Relaxed structures from a DFT study of Nb on C's site in SiC (F-43m); Nb relaxed off the site, like an interstitial beside a vacancy

They can include metastable forms, forms that only their symmetry keeps from distorting, and reference structures, such as a clean host or a free molecule. Many lattices were held, and may come from another functional.

A supercell with the defect (31 C, 1 Nb and 32 Si atoms, charge +3), relaxed in r2SCAN:
64
Lattice="0 8.7081 0 -8.7081 0 0 0 0 8.7081" pbc="T T T"
Si -8.639 0.071 0.07
C -1.183 3.334 1.05
C -5.376 7.527 1.05
C -3.253 1.076 1.075
C -5.438 3.272 1.076
C -3.266 5.443 1.072
C -7.633 5.457 1.075
C -1.064 7.646 1.107
Nb -6.838 1.872 1.871
Si -4.23 2.178 2.177
Si -0.396 2.244 2.243
Si -2.215 4.4 2.177
Si -6.532 4.479 2.177
Si -4.309 6.494 2.177
Si -0.036 6.513 2.18
Si -6.466 8.314 2.243
Si -2.197 8.673 2.18
C -5.438 1.077 3.271
C -1.183 1.051 3.333
C -7.632 3.272 3.271
C -3.258 3.28 3.278
C -1.11 5.44 3.265
C -5.43 5.452 3.278
C -7.659 7.527 3.333
C -3.27 7.6 3.266
Si -2.215 2.178 4.399
Si -4.346 4.364 4.363
Si -0.048 4.377 4.376
Si -6.531 6.494 4.399
Si -2.177 6.533 4.371
Si -4.333 8.661 4.376
Si -0.014 8.695 4.374
Si -6.532 2.178 4.478
C -3.266 1.073 5.442
C -1.11 3.267 5.439
C -7.636 5.443 5.442
C -3.265 5.445 5.444
C -5.443 7.6 5.439
C -7.634 1.076 5.456
C -5.43 3.279 5.451
C -1.088 7.622 5.455
Si -4.309 2.178 6.493
Si -0.036 2.181 6.512
Si -6.531 4.4 6.493
Si -2.177 4.372 6.532
Si -4.337 6.533 6.532
Si -6.529 8.673 6.512
Si -0.005 6.552 6.551
Si -2.158 8.705 6.551
C -5.376 1.051 7.526
C -7.659 3.334 7.526
C -1.064 1.109 7.644
C -3.27 3.267 7.599
C -5.443 5.44 7.599
C -1.088 5.456 7.621
C -7.601 7.646 7.644
C -3.253 7.622 7.621
Si -6.466 2.244 8.312
Si -2.197 2.181 8.672
Si -4.333 4.377 8.66
Si -0.015 4.375 8.694
Si -6.529 6.513 8.672
Si -2.158 6.552 8.704
Si -4.335 8.695 8.694

A supercell with the defect (107 C, 1 Nb and 108 Si atoms, charge +3), relaxed in r2SCAN:
216
Lattice="0 13.0622 0 -13.0622 0 0 0 0 13.0622" pbc="T T T"
Si -2.163 10.899 0.003
Si -13 0.063 0.061
C -7.599 1.074 1.072
C -3.272 1.089 1.089
C -9.791 3.271 1.077
C -5.444 3.266 1.083
C -1.193 3.345 1.054
C -7.626 5.436 1.081
C -11.989 5.464 1.072
C -3.297 5.47 1.079
C -9.796 7.618 1.083
C -5.443 7.62 1.082
C -1.097 7.623 1.084
C -11.973 9.791 1.089
C -7.593 9.766 1.079
C -3.258 9.804 1.088
C -9.717 11.87 1.054
C -5.439 11.965 1.084
C -1.061 12.001 1.118
Nb -11.192 1.87 1.87
Si -8.571 2.177 2.176
Si -4.363 2.178 2.177
Si -0.407 2.248 2.248
Si -6.515 4.368 2.167
Si -2.247 4.413 2.184
Si -10.885 4.492 2.176
Si -8.695 6.547 2.167
Si -4.369 6.546 2.175
Si -0.021 6.553 2.178
Si -10.885 8.7 2.177
Si -6.516 8.694 2.175
Si -2.191 8.704 2.177
Si -8.649 10.815 2.184
Si -0.028 10.842 2.183
Si -4.359 10.872 2.177
Si -10.815 12.655 2.248
Si -6.509 13.041 2.178
Si -2.221 13.035 2.183
C -9.791 1.077 3.27
C -5.445 1.083 3.266
C -1.193 1.054 3.345
C -11.985 3.272 3.27
C -7.601 3.278 3.277
C -3.283 3.272 3.272
C -5.448 5.447 3.264
C -9.785 5.462 3.277
C -1.105 5.452 3.261
C -11.979 7.618 3.266
C -7.615 7.615 3.264
C -3.275 7.619 3.265
C -9.79 9.78 3.272
C -5.443 9.787 3.265
C -1.105 9.779 3.274
C -12.008 11.87 3.345
C -7.61 11.957 3.261
C -3.283 11.958 3.274
Si -6.515 2.168 4.366
Si -2.247 2.185 4.412
Si -8.699 4.363 4.362
Si -4.369 4.363 4.362
Si -0.056 4.382 4.381
Si -10.894 6.547 4.366
Si -6.529 6.533 4.357
Si -2.195 6.543 4.364
Si -8.7 8.693 4.362
Si -4.357 8.705 4.36
Si -0.011 8.698 4.363
Si -10.878 10.815 4.412
Si -6.519 10.867 4.364
Si -2.19 10.873 4.361
Si -8.681 13.007 4.381
Si -0.021 13.042 4.383
Si -4.364 13.052 4.363
Si -10.886 2.177 4.491
C -7.626 1.082 5.436
C -5.448 3.264 5.447
C -11.98 5.436 5.436
C -7.621 5.442 5.441
C -3.275 5.444 5.444
C -9.798 7.615 5.447
C -5.445 7.617 5.443
C -1.098 7.618 5.447
C -7.618 9.788 5.444
C -3.27 9.792 5.448
C -5.445 11.965 5.447
C -11.99 1.073 5.463
C -3.297 1.08 5.469
C -9.785 3.277 5.461
C -1.106 3.262 5.451
C -11.983 9.766 5.469
C -9.801 11.957 5.451
C -1.1 11.963 5.452
Si -8.695 2.168 6.546
Si -4.369 2.176 6.545
Si -10.894 4.367 6.546
Si -6.53 4.358 6.532
Si -2.195 4.364 6.542
Si -8.705 6.533 6.532
Si -4.358 6.536 6.535
Si -0.014 6.538 6.537
Si -10.886 8.694 6.545
Si -6.527 8.704 6.535
Si -2.183 8.709 6.539
Si -8.698 10.867 6.542
Si -4.353 10.879 6.539
Si -0.008 10.873 6.543
Si -6.525 13.049 6.537
Si -2.19 13.055 6.543
Si -0.021 2.179 6.552
Si -10.884 13.041 6.552
C -9.796 1.083 7.617
C -5.443 1.083 7.619
C -1.098 1.084 7.623
C -11.979 3.266 7.617
C -7.615 3.264 7.614
C -3.275 3.266 7.619
C -9.798 5.447 7.614
C -5.445 5.444 7.617
C -1.098 5.447 7.617
C -11.98 7.62 7.619
C -7.619 7.617 7.617
C -3.269 7.621 7.621
C -9.797 9.787 7.619
C -5.441 9.793 7.621
C -1.094 9.797 7.628
C -11.978 11.965 7.623
C -7.615 11.965 7.617
C -3.266 11.969 7.628
Si -10.885 2.178 8.699
Si -6.516 2.176 8.693
Si -2.191 2.178 8.703
Si -8.699 4.363 8.692
Si -4.357 4.361 8.705
Si -0.01 4.364 8.698
Si -10.886 6.546 8.693
Si -6.527 6.536 8.703
Si -2.183 6.54 8.709
Si -8.702 8.705 8.705
Si -4.352 8.711 8.71
Si -0.005 8.713 8.713
Si -10.884 10.872 8.703
Si -6.523 10.879 8.709
Si -2.176 10.886 8.718
Si -8.698 13.052 8.698
Si -4.349 13.057 8.713
Si -0.005 13.057 8.706
C -11.973 1.089 9.79
C -7.593 1.08 9.765
C -3.258 1.089 9.804
C -9.79 3.272 9.779
C -5.443 3.266 9.787
C -1.105 3.274 9.779
C -7.618 5.444 9.787
C -3.27 5.449 9.792
C -11.982 5.469 9.765
C -9.796 7.619 9.787
C -5.441 7.621 9.793
C -1.094 7.628 9.797
C -11.974 9.804 9.804
C -7.614 9.792 9.792
C -3.262 9.8 9.8
C -9.788 11.958 9.779
C -5.435 11.969 9.797
C -1.082 11.981 9.808
Si -8.65 2.185 10.814
Si -0.028 2.184 10.841
Si -10.877 4.413 10.814
Si -10.878 13.035 10.841
Si -2.164 0.003 10.898
Si -4.359 2.178 10.871
Si -6.52 4.365 10.866
Si -2.189 4.362 10.872
Si -8.698 6.543 10.866
Si -4.353 6.54 10.878
Si -0.007 6.544 10.872
Si -10.884 8.704 10.871
Si -6.523 8.709 10.878
Si -2.177 8.718 10.885
Si -13.059 10.899 10.898
Si -8.7 10.873 10.872
Si -4.344 10.886 10.885
Si -6.519 13.055 10.872
C -9.718 1.055 11.869
C -12.007 3.345 11.869
C -5.439 1.085 11.964
C -1.062 1.119 12
C -7.611 3.262 11.956
C -3.283 3.274 11.957
C -5.445 5.447 11.964
C -9.8 5.451 11.956
C -1.099 5.452 11.963
C -11.977 7.624 11.964
C -7.615 7.617 11.964
C -3.266 7.628 11.968
C -9.788 9.779 11.957
C -5.435 9.797 11.968
C -1.082 9.809 11.981
C -11.944 12.001 12
C -7.61 11.963 11.963
C -3.254 11.981 11.981
Si -10.816 2.246 12.655
Si -6.509 2.179 13.04
Si -2.221 2.184 13.034
Si -8.681 4.381 13.007
Si -0.02 4.384 13.041
Si -6.525 6.537 13.048
Si -10.883 6.553 13.04
Si -10.878 10.842 13.034
Si -8.679 13.043 13.041
Si -4.364 4.364 13.051
Si -2.189 6.544 13.054
Si -8.698 8.699 13.051
Si -4.349 8.713 13.056
Si -0.005 8.707 13.057
Si -6.519 10.873 13.054
Si -4.355 13.058 13.057

A supercell with the defect (31 C, 1 Nb and 32 Si atoms, charge +3), relaxed in HSE06 with r2SCAN's correction to the forces for the k-mesh:
64
Lattice="0 8.6873 0 -8.6873 0 0 0 0 8.6873" pbc="T T T"
Si -8.617 0.071 0.067
C -1.183 3.322 1.043
C -5.366 7.505 1.043
C -3.247 1.069 1.069
C -5.434 3.254 1.067
C -7.619 5.441 1.069
C -3.262 5.426 1.065
C -1.062 7.626 1.101
Nb -6.819 1.869 1.869
Si -4.22 2.171 2.167
Si -0.397 2.233 2.229
Si -2.212 4.388 2.166
Si -6.517 4.468 2.167
Si -4.3 6.476 2.166
Si -0.038 6.495 2.17
Si -6.455 8.292 2.229
Si -2.193 8.65 2.17
C -1.183 1.044 3.322
C -5.434 1.068 3.254
C -7.62 3.254 3.254
C -3.253 3.268 3.267
C -5.42 5.435 3.267
C -1.111 5.422 3.254
C -7.644 7.505 3.322
C -3.266 7.577 3.254
Si -4.336 4.352 4.347
Si -2.212 2.17 4.384
Si -0.05 4.363 4.359
Si -6.518 6.476 4.384
Si -2.172 6.516 4.356
Si -4.325 8.638 4.359
Si -0.016 8.672 4.358
Si -6.517 2.171 4.464
C -7.618 1.07 5.44
C -3.262 1.065 5.425
C -5.42 3.268 5.435
C -1.111 3.254 5.422
C -7.623 5.426 5.425
C -3.26 5.428 5.428
C -5.434 7.577 5.422
C -1.088 7.6 5.439
Si -4.3 2.17 6.472
Si -0.037 2.174 6.491
Si -6.518 4.388 6.472
Si -2.172 4.36 6.512
Si -4.328 6.516 6.512
Si -0.005 6.535 6.531
Si -6.514 8.65 6.491
Si -2.153 8.683 6.531
C -5.365 1.044 7.504
C -7.644 3.323 7.504
C -1.062 1.102 7.626
C -3.265 3.254 7.577
C -5.434 5.423 7.577
C -1.088 5.44 7.599
C -7.586 7.626 7.626
C -3.248 7.6 7.599
Si -6.453 2.235 8.287
Si -2.193 2.174 8.646
Si -4.325 4.363 8.634
Si -6.514 6.495 8.646
Si -0.016 4.362 8.668
Si -2.153 6.535 8.679
Si -4.326 8.672 8.668

A supercell with the defect (31 C, 1 Nb and 32 Si atoms, charge +3), relaxed in PBEsol with r2SCAN's correction to the forces for the k-mesh:
64
Lattice="0 8.7165 0 -8.7165 0 0 0 0 8.7165" pbc="T T T"
Si -8.631 0.086 0.082
C -1.19 3.336 1.044
C -5.381 7.528 1.045
C -3.257 1.072 1.071
C -5.452 3.265 1.071
C -3.273 5.444 1.067
C -7.645 5.46 1.071
C -1.063 7.654 1.104
Nb -6.835 1.882 1.884
Si -4.234 2.177 2.173
Si -0.399 2.233 2.23
Si -2.219 4.402 2.173
Si -6.541 4.483 2.173
Si -4.315 6.498 2.173
Si -0.039 6.517 2.176
Si -6.483 8.319 2.23
Si -2.2 8.678 2.176
C -1.19 1.044 3.336
C -5.451 1.072 3.265
C -7.645 3.266 3.265
C -3.264 3.279 3.278
C -1.115 5.441 3.265
C -5.438 5.453 3.278
C -7.673 7.527 3.336
C -3.276 7.602 3.265
Si -2.22 2.178 4.398
Si -4.351 4.366 4.361
Si -0.052 4.377 4.373
Si -6.539 6.498 4.398
Si -2.179 6.538 4.372
Si -4.34 8.665 4.373
Si -0.016 8.701 4.371
Si -6.541 2.176 4.479
C -3.273 1.068 5.444
C -1.115 3.265 5.441
C -7.649 5.444 5.444
C -3.271 5.446 5.446
C -5.452 7.602 5.441
C -7.646 1.071 5.459
C -5.438 3.279 5.452
C -1.092 7.625 5.459
Si -4.315 2.178 6.493
Si -0.039 2.18 6.513
Si -6.539 4.402 6.493
Si -2.179 4.375 6.534
Si -4.342 6.538 6.534
Si -6.537 8.678 6.513
Si -0.004 6.559 6.555
Si -2.158 8.713 6.555
C -5.381 1.045 7.527
C -7.672 3.336 7.527
C -3.276 3.265 7.601
C -5.452 5.441 7.601
C -1.092 5.459 7.625
C -3.258 7.625 7.625
C -1.063 1.104 7.654
C -7.613 7.654 7.654
Si -6.48 2.237 8.316
Si -2.2 2.181 8.674
Si -4.341 4.376 8.661
Si -0.016 4.375 8.697
Si -6.536 6.517 8.674
Si -2.158 6.559 8.708
Si -4.342 8.701 8.697
